Hexagonal LiCaP from first principles

This crystal was modelled from LiBaP (P63/mmc) by replacing Ba by Ca.

The geometry is from r2SCAN (VASP, 520 eV cutoff) under symmetry constraints. Values from the hybrid HSE06 (VASP), PBEsol (Quantum ESPRESSO) and the machine-learned potential MACE-MPA-0 follow a separate relaxation.

Computing times, on virtual CPUs of a shared Intel Xeon server
Method | k-points | One run
r2SCAN (VASP) | 7×7×3 | not given
r2SCAN (GPAW) | 7×7×3 | 60 s on 2 CPUs
PBEsol (Quantum ESPRESSO) | 7×7×3 | not given
M11-L (VASP) | 7×7×3 | not given
TPSS (VASP) | 7×7×3 | not given
N12-SX (VASP) | 4×4×2 | not given
HSE06 (VASP) | 8×8×4 | not given
MACE-MPA-0 | n/a | under 1 s on 1 CPU
One run is the wall time to compute the 6-atom cell from scratch, at fixed geometry with those k-points, plus any analysis of its bands, orbitals and charges, which differs between methods. HSE06 (VASP) takes its exact exchange from every second k-point along each axis.

A machine-learned potential finds that this structure, once disturbed, distorts and gains at least 29 meV per atom. The formation energy's elemental references include orthorhombic P.

Hexagonal, P63/mmc (No. 194), with a = 4.244 Å, c = 7.415 Å
Li 2c (1/3, 2/3, 1/4)
P 2d (2/3, 1/3, 1/4)
Ca 2a (0, 0, 0)

Property | r2SCAN | HSE06 | PBEsol | MACE-MPA-0
Band gap (eV) | 1.58 | 1.98 | 0.98 | n/a
Formation energy (eV/atom) | −1.176 | −1.103 | −1.040 | −1.006
Volume per atom (Å³) | 19.28 | 19.22 | 18.67 | 19.32
Bulk modulus (GPa) | n/a | n/a | 53 | 46
Harmonic-mean electron mass (m_e) | 0.517 | n/a | 0.487 | n/a
Harmonic-mean hole mass (m_e) | 0.30 | n/a | 0.25 | n/a
Shear modulus (GPa) | n/a | n/a | 44 | 35
Debye temperature from elasticity (K) | n/a | n/a | 542 | 487
Highest TO phonon at Γ (cm⁻¹) | n/a | n/a | 470 | 422

In r2SCAN the gap is indirect; the valence edge is mainly P p; the conduction edge is mainly Ca d.

At 0 K, PBEsol finds no imaginary vibration at the zone centre, though MACE-MPA-0 finds it unstable, with imaginary vibration in a supercell of 24 atoms (down to 81i cm⁻¹).